ThIrBi (F-43m)

The starting structure is a calculated one, made by putting other elements into a structure from the Materials Project or the Crystallography Open Database and relaxing it with the learned potential PET-OMat.

How was it computed?
We optimised the atoms and lattice with plane-wave r2SCAN in our DFT code, keeping the symmetry. For comparison we relaxed it with PBEsol (our DFT code) and the machine-learned potential PET-MAD-S 1.6+D3(BJ).

Computing times, on virtual CPUs of a shared AMD EPYC server
Method | k-points | One run
r2SCAN (our DFT code) | 8×8×8 | 20 s on 1 CPU
r2SCAN (VASP) | 8×8×8 | not given
PBEsol (our DFT code) | 8×8×8 | 15 s on 1 CPU
mTASK (VASP) | 8×8×8 | not given
r2SCAN+SOC (our DFT code) | 8×8×8 | 28 s on 1 CPU
HSE06 (VASP) | 4×4×4 | not given
PET-MAD-S 1.6+D3(BJ) | n/a | under 1 s on 1 CPU
One run is the wall time to compute the 3-atom cell from scratch, at fixed geometry with those k-points, plus any analysis of its bands, orbitals and charges, which differs between methods.

Where are the atoms?
The crystal is cubic (F-43m). Its primitive cell in JSON:
{"lattice_angstrom": [[0.0, 3.4138, 3.4138], [3.4138, 0.0, 3.4138], [3.4138, 3.4138, 0.0]], "species": ["Ir", "Bi", "Th"], "fractional": [[0.75, 0.75, 0.75], [0.5, 0.5, 0.5], [0.0, 0.0, 0.0]]}

What does the calculation predict?
Property | r2SCAN | PBEsol | PET-MAD-S 1.6+D3(BJ)
Formation energy (eV/atom) | −0.865 | −0.709 | −0.824
Volume per atom (Å³) | 26.52 | 25.86 | 26.13
Bulk modulus (GPa) | n/a | 122 | 116
Shear modulus (GPa) | n/a | 46 | 33
Debye temperature from elasticity (K) | n/a | 209 | 176
Highest TO phonon at Γ (cm⁻¹) | n/a | 130 | 122

It has no band gap in r2SCAN. The hybrid HSE06 in our DFT code has no result, as its electronic state failed the program's own checks.

What is known of its stability?
At 0 K, PBEsol finds no imaginary vibration at the zone centre.